Relaxed structures: Ru3RhAl4

In Ru3RhAl4, one Rh atom in 4 was replaced by Ni, Cu or Pt. All runs used one cell of 32 atoms, in which the atoms and the lattice relaxed.

Ru3RhAl4 (Im-3m), relaxed in LDA (our DFT code):
{"group": "Im-3m", "cell": {"a": 5.902}, "sites": [["Al", "8c", 0.25, 0.25, 0.25], ["Rh", "2a", 0, 0, 0], ["Ru", "6b", 0, 0, 0.5]]}

Ru3RhAl4 (Im-3m), relaxed in r2SCAN+rVV10 (our DFT code):
{"group": "Im-3m", "cell": {"a": 5.947}, "sites": [["Al", "8c", 0.25, 0.25, 0.25], ["Rh", "2a", 0, 0, 0], ["Ru", "6b", 0, 0, 0.5]]}

Ni substituting for Rh in Ru3RhAl4 (Im-3m), 1 in 4, relaxed in r2SCAN (our DFT code):
{"group": "Fm-3m", "cell": {"a": 11.895}, "sites": [["Al", "32f", 0.1247, 0.1247, 0.1247], ["Al", "32f", 0.1249, 0.1249, 0.3751], ["Ni", "4a", 0, 0, 0], ["Rh", "4b", 0, 0, 0.5], ["Rh", "8c", 0.25, 0.25, 0.25], ["Ru", "24d", 0, 0.25, 0.25], ["Ru", "24e", 0, 0, 0.2479]]}

Ni substituting for Rh in Ru3RhAl4 (Im-3m), 1 in 4, relaxed in PBEsol (VASP):
{"group": "Fm-3m", "cell": {"a": 11.875}, "sites": [["Al", "32f", 0.1246, 0.1246, 0.1246], ["Al", "32f", 0.125, 0.125, 0.375], ["Ni", "4a", 0, 0, 0], ["Rh", "4b", 0, 0, 0.5], ["Rh", "8c", 0.25, 0.25, 0.25], ["Ru", "24d", 0, 0.25, 0.25], ["Ru", "24e", 0, 0, 0.2483]]}

Ni substituting for Rh in Ru3RhAl4 (Im-3m), 1 in 4, relaxed in LDA (our DFT code):
{"group": "Fm-3m", "cell": {"a": 11.781}, "sites": [["Al", "32f", 0.1245, 0.1245, 0.1245], ["Al", "32f", 0.125, 0.125, 0.375], ["Ni", "4a", 0, 0, 0], ["Rh", "4b", 0, 0, 0.5], ["Rh", "8c", 0.25, 0.25, 0.25], ["Ru", "24d", 0, 0.25, 0.25], ["Ru", "24e", 0, 0, 0.2483]]}

Ni substituting for Rh in Ru3RhAl4 (Im-3m), 1 in 4, relaxed in r2SCAN+rVV10 (our DFT code):
{"group": "Fm-3m", "cell": {"a": 11.87}, "sites": [["Al", "32f", 0.1247, 0.1247, 0.1247], ["Al", "32f", 0.1249, 0.1249, 0.3751], ["Ni", "4a", 0, 0, 0], ["Rh", "4b", 0, 0, 0.5], ["Rh", "8c", 0.25, 0.25, 0.25], ["Ru", "24d", 0, 0.25, 0.25], ["Ru", "24e", 0, 0, 0.2479]]}

Cu substituting for Rh in Ru3RhAl4 (Im-3m), 1 in 4, relaxed in r2SCAN (our DFT code):
{"group": "Fm-3m", "cell": {"a": 11.913}, "sites": [["Al", "32f", 0.1248, 0.1248, 0.3752], ["Al", "32f", 0.1267, 0.1267, 0.1267], ["Cu", "4a", 0, 0, 0], ["Rh", "4b", 0, 0, 0.5], ["Rh", "8c", 0.25, 0.25, 0.25], ["Ru", "24d", 0, 0.25, 0.25], ["Ru", "24e", 0, 0, 0.2469]]}

Cu substituting for Rh in Ru3RhAl4 (Im-3m), 1 in 4, relaxed in PBEsol (VASP):
{"group": "Fm-3m", "cell": {"a": 11.892}, "sites": [["Al", "32f", 0.1247, 0.1247, 0.3753], ["Al", "32f", 0.1264, 0.1264, 0.1264], ["Cu", "4a", 0, 0, 0], ["Rh", "4b", 0, 0, 0.5], ["Rh", "8c", 0.25, 0.25, 0.25], ["Ru", "24d", 0, 0.25, 0.25], ["Ru", "24e", 0, 0, 0.2473]]}

Cu substituting for Rh in Ru3RhAl4 (Im-3m), 1 in 4, relaxed in LDA (our DFT code):
{"group": "Fm-3m", "cell": {"a": 11.797}, "sites": [["Al", "32f", 0.1248, 0.1248, 0.3752], ["Al", "32f", 0.1263, 0.1263, 0.1263], ["Cu", "4a", 0, 0, 0], ["Rh", "4b", 0, 0, 0.5], ["Rh", "8c", 0.25, 0.25, 0.25], ["Ru", "24d", 0, 0.25, 0.25], ["Ru", "24e", 0, 0, 0.2473]]}

Cu substituting for Rh in Ru3RhAl4 (Im-3m), 1 in 4, relaxed in r2SCAN+rVV10 (our DFT code):
{"group": "Fm-3m", "cell": {"a": 11.887}, "sites": [["Al", "32f", 0.1248, 0.1248, 0.3752], ["Al", "32f", 0.1266, 0.1266, 0.1266], ["Cu", "4a", 0, 0, 0], ["Rh", "4b", 0, 0, 0.5], ["Rh", "8c", 0.25, 0.25, 0.25], ["Ru", "24d", 0, 0.25, 0.25], ["Ru", "24e", 0, 0, 0.247]]}

Pt substituting for Rh in Ru3RhAl4 (Im-3m), 1 in 4, relaxed in r2SCAN (our DFT code):
{"group": "Fm-3m", "cell": {"a": 11.931}, "sites": [["Al", "32f", 0.1247, 0.1247, 0.3753], ["Al", "32f", 0.1266, 0.1266, 0.1266], ["Pt", "4a", 0, 0, 0], ["Rh", "4b", 0, 0, 0.5], ["Rh", "8c", 0.25, 0.25, 0.25], ["Ru", "24d", 0, 0.25, 0.25], ["Ru", "24e", 0, 0, 0.2491]]}

Pt substituting for Rh in Ru3RhAl4 (Im-3m), 1 in 4, relaxed in PBEsol (VASP):
{"group": "Fm-3m", "cell": {"a": 11.909}, "sites": [["Al", "32f", 0.1247, 0.1247, 0.3753], ["Al", "32f", 0.1265, 0.1265, 0.1265], ["Pt", "4a", 0, 0, 0], ["Rh", "4b", 0, 0, 0.5], ["Rh", "8c", 0.25, 0.25, 0.25], ["Ru", "24d", 0, 0.25, 0.25], ["Ru", "24e", 0, 0, 0.2491]]}

Pt substituting for Rh in Ru3RhAl4 (Im-3m), 1 in 4, relaxed in LDA (our DFT code):
{"group": "Fm-3m", "cell": {"a": 11.817}, "sites": [["Al", "32f", 0.1247, 0.1247, 0.3753], ["Al", "32f", 0.1266, 0.1266, 0.1266], ["Pt", "4a", 0, 0, 0], ["Rh", "4b", 0, 0, 0.5], ["Rh", "8c", 0.25, 0.25, 0.25], ["Ru", "24d", 0, 0.25, 0.25], ["Ru", "24e", 0, 0, 0.2491]]}

Pt substituting for Rh in Ru3RhAl4 (Im-3m), 1 in 4, relaxed in r2SCAN+rVV10 (our DFT code):
{"group": "Fm-3m", "cell": {"a": 11.905}, "sites": [["Al", "32f", 0.1247, 0.1247, 0.3753], ["Al", "32f", 0.1266, 0.1266, 0.1266], ["Pt", "4a", 0, 0, 0], ["Rh", "4b", 0, 0, 0.5], ["Rh", "8c", 0.25, 0.25, 0.25], ["Ru", "24d", 0, 0.25, 0.25], ["Ru", "24e", 0, 0, 0.2491]]}
